Ta2VN3 (Pmn21)

This crystal was derived from Nb2VN3 (Pmn21; itself made from NbN by substitution) by replacing Nb by Ta.

Method
We optimised the atoms and lattice with plane-wave PBE in VASP, keeping the symmetry. For comparison we relaxed it with the machine-learned potential PET-OMat-S.

Computing times, on virtual CPUs of a shared server
Method | k-points | One run
PBE (VASP) | 10×4×6 | 3.5 min on 2 CPUs
PET-OMat-S | n/a | under 1 s on 1 CPU
One run is the wall time to compute the 12-atom cell from scratch, at fixed geometry with those k-points, plus any analysis of its bands, orbitals and charges, which differs between methods.

The density of states is a broadened average over interpolated bands, and can be 20% or more from the value at the Fermi level itself.

Structure
The crystal is orthorhombic (Pmn21). Its primitive cell in extended XYZ format, in Å:
12
Lattice="-2.9052 0 0 0 8.4589 0 0 0 -5.0092" pbc="T T T"
N 0 6.994 -3.344
N 0 4.25 -3.347
N 0 1.449 -3.335
N -1.453 7.01 -0.831
N -1.453 4.209 -0.843
N -1.453 1.465 -0.839
V -1.453 5.628 -4.158
V 0 2.831 -1.653
Ta -1.453 2.859 -4.185
Ta -1.453 8.435 -4.172
Ta 0 5.6 -1.68
Ta 0 0.024 -1.668

Properties
Formation energy (eV/atom): PBE gives −1.137, PET-OMat-S gives −1.191
Volume per atom (Å³): PBE gives 10.26, PET-OMat-S gives 10.24
Bulk modulus (GPa): PET-OMat-S gives 336
Density of states within 0.4 eV of E_F (states/eV per atom): PBE gives 0.12

It has no band gap in PBE, and the states at the Fermi level are mainly V d and Ta d.

Stability
At 0 K, PET-OMat-S finds no imaginary vibration in a supercell of 48 atoms.